Relaxed structures: TlNiGaF6

One point defect at a time was put into TlNiGaF6: Tl interstitial; Li interstitial. The perfect cell has 27 atoms. Its lattice was held, and the atoms relaxed.

TlNiGaF6 (P312), spin-polarized, relaxed in r2SCAN:
{"group": "P312", "cell": {"a": 5.21, "c": 6.094}, "sites": [["F", "6l", 0.3827, 0.0152, 0.6749], ["Ga", "1f", "2/3", "1/3", 0.5], ["Ni", "1d", "1/3", "2/3", 0.5], ["Tl", "1a", 0, 0, 0]]}

A neutral Tl interstitial in TlNiGaF6 (P312), 27-atom cell, spin-polarized, relaxed in r2SCAN:
{"group": "R32", "cell": {"a": 9.024, "c": 18.281}, "sites": [["F", "18f", 0.0718, 0.21, 0.9386], ["F", "18f", 0.0837, 0.2281, 0.2685], ["F", "18f", 0.0979, 0.2182, 0.6178], ["Ga", "9d", 0, 0.3324, 0], ["Ni", "3a", 0, 0, 0], ["Ni", "6c", 0, 0, 0.3203], ["Tl", "3b", 0, 0, 0.5], ["Tl", "9e", 0, 0.6292, 0.5]]}

A neutral Tl interstitial in TlNiGaF6 (P312), 27-atom cell, spin-polarized, relaxed in PBEsol:
{"group": "R32", "cell": {"a": 9.037, "c": 18.126}, "sites": [["F", "18f", 0.0717, 0.2104, 0.9373], ["F", "18f", 0.0831, 0.2265, 0.268], ["F", "18f", 0.0975, 0.2188, 0.6156], ["Ga", "9d", 0, 0.3324, 0], ["Ni", "3a", 0, 0, 0], ["Ni", "6c", 0, 0, 0.3217], ["Tl", "3b", 0, 0, 0.5], ["Tl", "9e", 0, 0.6288, 0.5]]}

A neutral Tl interstitial in TlNiGaF6 (P312), 27-atom cell, spin-polarized, relaxed in r2SCAN+rVV10:
{"group": "R32", "cell": {"a": 8.982, "c": 18.076}, "sites": [["F", "18f", 0.0701, 0.2085, 0.9373], ["F", "18f", 0.0839, 0.2293, 0.2673], ["F", "18f", 0.1013, 0.2187, 0.6188], ["Ga", "9d", 0, 0.3318, 0], ["Ni", "3a", 0, 0, 0], ["Ni", "6c", 0, 0, 0.3189], ["Tl", "3b", 0, 0, 0.5], ["Tl", "9e", 0, 0.6314, 0.5]]}

A neutral Li interstitial in TlNiGaF6 (P312), 27-atom cell, spin-polarized, relaxed in r2SCAN:
{"group": "R32", "cell": {"a": 9.024, "c": 18.281}, "sites": [["F", "18f", 0.0797, 0.5569, 0.9385], ["F", "18f", 0.0897, 0.5514, 0.2785], ["F", "18f", 0.101, 0.8768, 0.944], ["Ga", "9d", 0, 0.6688, 0], ["Li", "3a", 0, 0, 0], ["Ni", "9d", 0, 0.3367, 0], ["Tl", "3b", 0, 0, 0.5], ["Tl", "6c", 0, 0, 0.1788]]}

A neutral Li interstitial in TlNiGaF6 (P312), 27-atom cell, spin-polarized, relaxed in PBEsol:
{"group": "R32", "cell": {"a": 9.037, "c": 18.126}, "sites": [["F", "18f", 0.0783, 0.5547, 0.9376], ["F", "18f", 0.0896, 0.55, 0.2781], ["F", "18f", 0.1016, 0.8772, 0.9432], ["Ga", "9d", 0, 0.6684, 0], ["Li", "3a", 0, 0, 0], ["Ni", "9d", 0, 0.3357, 0], ["Tl", "3b", 0, 0, 0.5], ["Tl", "6c", 0, 0, 0.1792]]}

A neutral Li interstitial in TlNiGaF6 (P312), 27-atom cell, spin-polarized, relaxed in r2SCAN+rVV10:
{"group": "R32", "cell": {"a": 8.982, "c": 18.076}, "sites": [["F", "18f", 0.0794, 0.5563, 0.9376], ["F", "18f", 0.0907, 0.5518, 0.278], ["F", "18f", 0.1011, 0.8771, 0.9434], ["Ga", "9d", 0, 0.6684, 0], ["Li", "3a", 0, 0, 0], ["Ni", "9d", 0, 0.3367, 0], ["Tl", "3b", 0, 0, 0.5], ["Tl", "6c", 0, 0, 0.1783]]}
